Relaxed structures: TaW2Mo8

Films of TaW2Mo8 with (110) faces were cut to different thicknesses. Each has the bulk's composition, and bare surfaces. Indices refer to the conventional cell of the ordered crystal (C2/m). The in-plane lattice was held at the bulk's, and all atoms relaxed.

The (110) surface of TaW2Mo8 (C2/m), 4.1 Å film, relaxed in r2SCAN:
11
Lattice="6.8967 -0.001 0 -3.2575 6.0808 0 0 0 16.7648" pbc="T T F"
Mo 1.525 5.706 6.808
Mo 0.414 0.656 7.064
W 2.916 1.605 7.386
Mo 5.474 2.5 7.692
Mo 1.08 3.478 8.099
Ta 3.639 4.431 8.382
Mo -0.698 5.384 8.665
Mo 5.062 0.281 9.073
W 0.724 1.176 9.379
Mo 3.225 2.126 9.7
Mo -1.143 3.157 9.957

The (110) surface of TaW2Mo8 (C2/m), 4.1 Å film, relaxed in PBEsol:
11
Lattice="6.8532 0 0 -3.236 6.0413 0 0 0 16.7648" pbc="T T F"
Mo 1.524 5.673 6.819
Mo 0.4 0.647 7.072
W 2.895 1.581 7.386
Mo 5.435 2.486 7.684
Mo 1.071 3.456 8.095
Ta 3.617 4.403 8.382
Mo -0.69 5.35 8.67
Mo 5.035 0.278 9.081
W 0.722 1.183 9.379
Mo 3.217 2.117 9.693
Mo -1.143 3.133 9.946

The (110) surface of TaW2Mo8 (C2/m), 12.4 Å film, relaxed in r2SCAN:
33
Lattice="6.8967 -0.001 0 -3.2575 6.0808 0 0 0 25.0386" pbc="T T F"
Mo 1.468 5.791 6.715
Mo 0.335 0.722 7.018
W 2.944 1.576 7.378
Mo 5.506 2.493 7.706
Mo 1.076 3.511 8.004
Ta 3.63 4.431 8.289
Mo -0.714 5.38 8.696
Mo 5.077 0.262 9.11
W 0.721 1.196 9.482
Mo 3.256 2.157 9.847
Mo -1.091 3.133 10.235
Mo 1.455 4.073 10.617
Mo 3.995 5.052 10.99
W -0.363 5.999 11.38
Mo 5.462 0.854 11.77
Mo 1.083 1.817 12.143
Ta 3.64 2.781 12.519
Mo -0.701 3.747 12.895
Mo 1.817 4.709 13.268
W -2.512 5.646 13.659
Mo 3.285 0.511 14.049
Mo 5.825 1.49 14.421
Mo 1.474 2.431 14.803
Mo 4.024 3.406 15.192
W -0.338 4.368 15.557
Mo 2.202 5.301 15.929
Mo 1.096 0.183 16.342
Ta 3.65 1.132 16.75
Mo -0.693 2.053 17.035
Mo 1.773 3.07 17.333
W 4.335 3.987 17.661
Mo 0.048 4.842 18.02
Mo 2.554 5.852 18.324

The (110) surface of TaW2Mo8 (C2/m), 12.4 Å film, relaxed in PBEsol:
33
Lattice="6.8532 0 0 -3.236 6.0413 0 0 0 25.0386" pbc="T T F"
Mo 1.461 5.753 6.756
Mo 0.328 0.715 7.055
W 2.923 1.562 7.404
Mo 5.47 2.478 7.734
Mo 1.071 3.488 8.026
Ta 3.612 4.399 8.313
Mo -0.711 5.343 8.716
Mo 5.045 0.259 9.138
W 0.717 1.193 9.507
Mo 3.237 2.146 9.867
Mo -1.082 3.113 10.252
Mo 1.445 4.048 10.632
Mo 3.97 5.019 11
W -0.36 5.959 11.386
Mo 5.428 0.85 11.775
Mo 1.077 1.807 12.147
Ta 3.617 2.764 12.519
Mo -0.696 3.721 12.891
Mo 1.806 4.678 13.264
W -2.495 5.61 13.653
Mo 3.264 0.51 14.039
Mo 5.789 1.481 14.407
Mo 1.463 2.415 14.786
Mo 3.997 3.382 15.172
W -0.336 4.335 15.531
Mo 2.189 5.269 15.901
Mo 1.092 0.185 16.322
Ta 3.622 1.13 16.725
Mo -0.69 2.04 17.012
Mo 1.765 3.05 17.304
W 4.311 3.966 17.635
Mo 0.053 4.814 17.983
Mo 2.537 5.817 18.283
